Crystal record: AgPtCu6 (P-6m2)

AgPtCu6 was built from RhPtCu6 (P-6m2; itself made from RhCu3 by substitution) by replacing Rh by Ag.

Method
The geometry is from PBE (GPAW, 650 eV cutoff) under symmetry constraints. Values from the machine-learned potential PET-OMat-S and LDA (VASP) follow a separate relaxation.

Computing times, on virtual CPUs of a shared server
Method | k-points | One run
PBE (GPAW) | 8×8×9 | 2 min on 4 CPUs
LDA (VASP) | 8×8×9 | not given
PET-OMat-S | n/a | under 1 s on 1 CPU
One run is the wall time to compute the 8-atom cell from scratch, at fixed geometry with those k-points, plus any analysis of its bands, orbitals and charges, which differs between methods.

The density of states is a broadened average over interpolated bands, and can be 20% or more from the value at the Fermi level itself.

Properties
Method | Formation energy (eV/atom) | Volume per atom (Å³) | Bulk modulus (GPa) | Density of states at E_F (states/eV per atom)
PBE | −0.034 | 13.23 | n/a | 0.29
PET-OMat-S | −0.037 | 13.07 | 148 | n/a
LDA | n/a | 12.14 | n/a | 0.28

It has no band gap in PBE.

Stability
At 0 K, PET-OMat-S finds no imaginary vibration in a supercell of 64 atoms.

Structure
The crystal is hexagonal (P-6m2). Its primitive cell in JSON:
{"lattice_angstrom": [[2.6551, 0.0, 4.5988], [-5.3102, 0.0, 0.0], [0.0, -4.3324, 0.0]], "species": ["Cu", "Cu", "Cu", "Cu", "Cu", "Cu", "Ag", "Pt"], "fractional": [[0.3301, 0.1651, 0.5], [0.8349, 0.1651, 0.5], [0.8349, 0.6699, 0.5], [0.6779, 0.839, 0.0], [0.161, 0.839, 0.0], [0.161, 0.3221, 0.0], [0.3333, 0.6667, 0.5], [0.6667, 0.3333, 0.0]]}